Relaxed structures: RbZn4As3

Biaxial strain was applied to RbZn4As3 in the (001) plane. Positive strain is tensile. The atoms and the rest of the lattice relaxed, so that the only stress is the imposed one.

RbZn4As3 (P4/mmm), relaxed in LDA (VASP):
{"group": "P4/mmm", "cell": {"a": 4.082, "c": 10.046}, "sites": [["As", "1a", 0, 0, 0], ["As", "2h", 0.5, 0.5, 0.2968], ["Rb", "1b", 0, 0, 0.5], ["Zn", "4i", 0, 0.5, 0.1593]]}

RbZn4As3 (P4/mmm), -1.5% biaxial strain in the (001) plane, relaxed in PBE (our DFT code):
{"group": "P4/mmm", "cell": {"a": 4.153, "c": 10.617}, "sites": [["As", "1a", 0, 0, 0], ["As", "2h", 0.5, 0.5, 0.2905], ["Rb", "1b", 0, 0, 0.5], ["Zn", "4i", 0, 0.5, 0.1575]]}

RbZn4As3 (P4/mmm), -1.5% biaxial strain in the (001) plane, relaxed in LDA (VASP):
{"group": "P4/mmm", "cell": {"a": 4.02, "c": 10.185}, "sites": [["As", "1a", 0, 0, 0], ["As", "2h", 0.5, 0.5, 0.2984], ["Rb", "1b", 0, 0, 0.5], ["Zn", "4i", 0, 0.5, 0.1601]]}

RbZn4As3 (P4/mmm), -1.5% biaxial strain in the (001) plane, relaxed in r2SCAN (our DFT code):
{"group": "P4/mmm", "cell": {"a": 4.088, "c": 10.52}, "sites": [["As", "1a", 0, 0, 0], ["As", "2h", 0.5, 0.5, 0.2904], ["Rb", "1b", 0, 0, 0.5], ["Zn", "4i", 0, 0.5, 0.1576]]}

RbZn4As3 (P4/mmm), -0.75% biaxial strain in the (001) plane, relaxed in PBE (our DFT code):
{"group": "P4/mmm", "cell": {"a": 4.184, "c": 10.545}, "sites": [["As", "1a", 0, 0, 0], ["As", "2h", 0.5, 0.5, 0.2894], ["Rb", "1b", 0, 0, 0.5], ["Zn", "4i", 0, 0.5, 0.1567]]}

RbZn4As3 (P4/mmm), -0.75% biaxial strain in the (001) plane, relaxed in LDA (VASP):
{"group": "P4/mmm", "cell": {"a": 4.051, "c": 10.108}, "sites": [["As", "1a", 0, 0, 0], ["As", "2h", 0.5, 0.5, 0.2973], ["Rb", "1b", 0, 0, 0.5], ["Zn", "4i", 0, 0.5, 0.1593]]}

RbZn4As3 (P4/mmm), -0.75% biaxial strain in the (001) plane, relaxed in r2SCAN (our DFT code):
{"group": "P4/mmm", "cell": {"a": 4.119, "c": 10.465}, "sites": [["As", "1a", 0, 0, 0], ["As", "2h", 0.5, 0.5, 0.2898], ["Rb", "1b", 0, 0, 0.5], ["Zn", "4i", 0, 0.5, 0.1575]]}

RbZn4As3 (P4/mmm), +0.75% biaxial strain in the (001) plane, relaxed in PBE (our DFT code):
{"group": "P4/mmm", "cell": {"a": 4.247, "c": 10.432}, "sites": [["As", "1a", 0, 0, 0], ["As", "2h", 0.5, 0.5, 0.2879], ["Rb", "1b", 0, 0, 0.5], ["Zn", "4i", 0, 0.5, 0.1563]]}

RbZn4As3 (P4/mmm), +0.75% biaxial strain in the (001) plane, relaxed in LDA (VASP):
{"group": "P4/mmm", "cell": {"a": 4.112, "c": 9.966}, "sites": [["As", "1a", 0, 0, 0], ["As", "2h", 0.5, 0.5, 0.2966], ["Rb", "1b", 0, 0, 0.5], ["Zn", "4i", 0, 0.5, 0.1593]]}

RbZn4As3 (P4/mmm), +0.75% biaxial strain in the (001) plane, relaxed in r2SCAN (our DFT code):
{"group": "P4/mmm", "cell": {"a": 4.181, "c": 10.363}, "sites": [["As", "1a", 0, 0, 0], ["As", "2h", 0.5, 0.5, 0.2884], ["Rb", "1b", 0, 0, 0.5], ["Zn", "4i", 0, 0.5, 0.1573]]}

RbZn4As3 (P4/mmm), +1.5% biaxial strain in the (001) plane, relaxed in PBE (our DFT code):
{"group": "P4/mmm", "cell": {"a": 4.279, "c": 10.36}, "sites": [["As", "1a", 0, 0, 0], ["As", "2h", 0.5, 0.5, 0.2874], ["Rb", "1b", 0, 0, 0.5], ["Zn", "4i", 0, 0.5, 0.1563]]}

RbZn4As3 (P4/mmm), +1.5% biaxial strain in the (001) plane, relaxed in LDA (VASP):
{"group": "P4/mmm", "cell": {"a": 4.143, "c": 9.903}, "sites": [["As", "1a", 0, 0, 0], ["As", "2h", 0.5, 0.5, 0.296], ["Rb", "1b", 0, 0, 0.5], ["Zn", "4i", 0, 0.5, 0.1592]]}

RbZn4As3 (P4/mmm), +1.5% biaxial strain in the (001) plane, relaxed in r2SCAN (our DFT code):
{"group": "P4/mmm", "cell": {"a": 4.212, "c": 10.311}, "sites": [["As", "1a", 0, 0, 0], ["As", "2h", 0.5, 0.5, 0.2877], ["Rb", "1b", 0, 0, 0.5], ["Zn", "4i", 0, 0.5, 0.1571]]}

RbZn4As3 (P4/mmm), +1.5% biaxial strain in the (001) plane, other dimensions held, relaxed in PBE (our DFT code):
{"group": "P4/mmm", "cell": {"a": 4.279, "c": 10.489}, "sites": [["As", "1a", 0, 0, 0], ["As", "2h", 0.5, 0.5, 0.285], ["Rb", "1b", 0, 0, 0.5], ["Zn", "4i", 0, 0.5, 0.1551]]}

RbZn4As3 (P4/mmm), +1.5% biaxial strain in the (001) plane, other dimensions held, relaxed in LDA (VASP):
{"group": "P4/mmm", "cell": {"a": 4.143, "c": 10.047}, "sites": [["As", "1a", 0, 0, 0], ["As", "2h", 0.5, 0.5, 0.2932], ["Rb", "1b", 0, 0, 0.5], ["Zn", "4i", 0, 0.5, 0.158]]}

RbZn4As3 (P4/mmm), +1.5% biaxial strain in the (001) plane, other dimensions held, relaxed in r2SCAN (our DFT code):
{"group": "P4/mmm", "cell": {"a": 4.212, "c": 10.415}, "sites": [["As", "1a", 0, 0, 0], ["As", "2h", 0.5, 0.5, 0.2858], ["Rb", "1b", 0, 0, 0.5], ["Zn", "4i", 0, 0.5, 0.1562]]}
